Hexagonal Rh3Cu from first principles

This crystal was derived from Ru3Cu (P-6m2; itself made from RhCo3 by substitution) by replacing Ru by Rh.

How was it computed?
We optimised the atoms and lattice with plane-wave PBEsol, keeping the symmetry. For comparison we relaxed it with the machine-learned potential PET-OMAD-S.

Computing times, on virtual CPUs of a shared Intel Xeon (Granite Rapids) server
Method | k-points | Work | Runs | Total CPU time
PBEsol | 15×15×4 | 5 cells of 4 atoms, relaxed, some with phonons, elastic constants, plasma energy and resistivity | 105 | 22 h
PET-OMAD-S | n/a | 5 cells of 4 atoms, relaxed, some with phonons and elastic constants | 82 | 0.4 min
This crystal was computed as one of a series. A total includes any relaxation, mostly from another method's geometry, and further runs for band edges, spin states, other properties or references, whose cells and meshes can differ.

The plasma energy is the unscreened one, from the bands' slopes on the Fermi surface, which was sampled on a fine grid of its own, and not on the k-mesh. It is not the plasmon's energy, which is shifted by transitions between bands. Among metals that have been measured, Drude fits to optical data mostly come within 10% of such values for simple and noble metals. They are up to about 40% lower for transition metals and their compounds, and lower still for strongly correlated ones. The mean over directions is a root mean square. The resistivity is only the part that phonons cause in a perfect, ordered crystal, by the Boltzmann equation with harmonic phonons and no thermal expansion. In tests, half of 39 compounds measured 1.2 to 2 times PBEsol's, in part from their defects. A third measured more, carbides often several times as much, and a few somewhat less. The mean over directions is the inverse of the mean conductivity, and is near a polycrystal's value.

Where are the atoms?
data_Rh3Cu
_symmetry_space_group_name_H-M 'P-6m2'
_symmetry_Int_Tables_number 187
_cell_length_a 2.659
_cell_length_b 2.659
_cell_length_c 8.582
_cell_angle_alpha 90
_cell_angle_beta 90
_cell_angle_gamma 120
loop_
_atom_site_label
_atom_site_fract_x
_atom_site_fract_y
_atom_site_fract_z
Cu1 0.6667 0.3333 0.5
Rh1 0.6667 0.3333 0
Rh2 0.3333 0.6667 0.2536

What is known of its stability?
At 0 K, PBEsol finds no imaginary vibration in a supercell of 128 atoms. In PBEsol it is unstable against its elements.

What does the calculation predict?
Method | Formation energy (eV/atom) | Volume per atom (Å³) | Resistivity from phonons at 300 K (mean over directions), in μΩ cm | Drude plasma energy (mean over directions), in eV
PBEsol | 0.077 | 13.14 | 13.05 | 6.26
PET-OMAD-S | 0.054 | 13.07 | n/a | n/a

It has no band gap in PBEsol, and the states at the Fermi level are mainly Rh d.